Computed properties of Cs2Rb2NI (Pm)

Cs2Rb2NI was derived from Cs2Rb2NCl (Pm; itself made from Cs2S by substitution) by replacing Cl by I.

The geometry is from PBEsol (VASP, 520 eV cutoff) under symmetry constraints.

Computing times, on virtual CPUs of a shared server
Method | k-points | One run
PBEsol (VASP) | 4×6×3 | 4.2 min on 12 CPUs
r2SCAN+rVV10 (VASP) | 4×6×3 | 13 min on 16 CPUs
One run is the wall time to compute the 12-atom cell from scratch, at fixed geometry with those k-points, plus any analysis of its bands, orbitals and charges, which differs between methods.

An atom moved by 1.6 Å as the cell relaxed, so its bonds may not be those that it was built with. The cell's proportions changed by 44% as it relaxed. The formation energy's elemental references include the I2 molecule.

The crystal is monoclinic (Pm). Its primitive cell in fractional coordinates:
a, b, c = 8.073, 5.7, 14.172 Å; α, β, γ = 90°, 103.95°, 90°
N 0.6645 0 0.3745
N 0.8374 0.5 0.8754
I 0.297 0.5 0.5634
I 0.1243 0 0.1854
Rb 0.5593 0 0.5373
Rb 0.1104 0.5 0.0304
Rb 0.8467 0 0.9264
Rb 0.0109 0 0.4242
Cs 0.5023 0.5 0.3468
Cs 0.4991 0.5 0.8434
Cs 0.6173 0 0.1885
Cs 0.9308 0.5 0.7042

Method | Formation energy (eV/atom) | Volume per atom (Å³)
PBEsol | −0.210 | 52.74

It has no band gap in PBEsol. Local-orbital LDA in the program CP2K has no result, as its relaxation didn't settle in 14 steps. The machine-learned potential MACE-MPA-0 has no result, as it relaxes the parent to another structure.